Relaxed structures: Cu2CdGeSe4

In Cu2CdGeSe4, every Ge atom was replaced by Si or Sn. Each began in the structure of Cu2CdGeSe4, and the atoms and the lattice relaxed within its symmetry.

Cu2CdGeSe4 (I-42m), relaxed in r2SCAN (VASP):
{"group": "I-42m", "cell": {"a": 5.777, "c": 11.083}, "sites": [["Cd", "2a", 0, 0, 0], ["Cu", "4d", 0, 0.5, 0.25], ["Ge", "2b", 0, 0, 0.5], ["Se", "8i", 0.2304, 0.2304, 0.6354]]}

Cu2CdGeSe4 (I-42m), relaxed in WC (GPAW):
{"group": "I-42m", "cell": {"a": 5.74, "c": 11.048}, "sites": [["Cd", "2a", 0, 0, 0], ["Cu", "4d", 0, 0.5, 0.25], ["Ge", "2b", 0, 0, 0.5], ["Se", "8i", 0.2331, 0.2331, 0.6365]]}

Cu2CdGeSe4 (I-42m), relaxed in vdW-DF2 (VASP):
{"group": "I-42m", "cell": {"a": 6.03, "c": 11.641}, "sites": [["Cd", "2a", 0, 0, 0], ["Cu", "4d", 0, 0.5, 0.25], ["Ge", "2b", 0, 0, 0.5], ["Se", "8i", 0.2327, 0.2327, 0.6355]]}

Cu2CdSiSe4 (I-42m), relaxed in WC (GPAW):
{"group": "I-42m", "cell": {"a": 5.696, "c": 10.871}, "sites": [["Cd", "2a", 0, 0, 0], ["Cu", "4d", 0, 0.5, 0.25], ["Se", "8i", 0.2251, 0.2251, 0.6325], ["Si", "2b", 0, 0, 0.5]]}

Cu2CdSiSe4 (I-42m), relaxed in vdW-DF2 (VASP):
{"group": "I-42m", "cell": {"a": 5.974, "c": 11.386}, "sites": [["Cd", "2a", 0, 0, 0], ["Cu", "4d", 0, 0.5, 0.25], ["Se", "8i", 0.2219, 0.2219, 0.6302], ["Si", "2b", 0, 0, 0.5]]}

Cu2CdSnSe4 (I-42m), relaxed in r2SCAN (VASP):
{"group": "I-42m", "cell": {"a": 5.856, "c": 11.472}, "sites": [["Cd", "2a", 0, 0, 0], ["Cu", "4d", 0, 0.5, 0.25], ["Se", "8i", 0.2439, 0.2439, 0.6405], ["Sn", "2b", 0, 0, 0.5]]}

Cu2CdSiSe4 (I-42m), held on the lattice of Cu2CdGeSe4, relaxed in r2SCAN (VASP):
{"group": "I-42m", "cell": {"a": 5.776, "c": 11.086}, "sites": [["Cd", "2a", 0, 0, 0], ["Cu", "4d", 0, 0.5, 0.25], ["Se", "8i", 0.2222, 0.2222, 0.6306], ["Si", "2b", 0, 0, 0.5]]}

Cu2CdSiSe4 (I-42m), held on the lattice of Cu2CdGeSe4, relaxed in PBEsol (VASP):
{"group": "I-42m", "cell": {"a": 5.739, "c": 11.031}, "sites": [["Cd", "2a", 0, 0, 0], ["Cu", "4d", 0, 0.5, 0.25], ["Se", "8i", 0.2242, 0.2242, 0.6325], ["Si", "2b", 0, 0, 0.5]]}
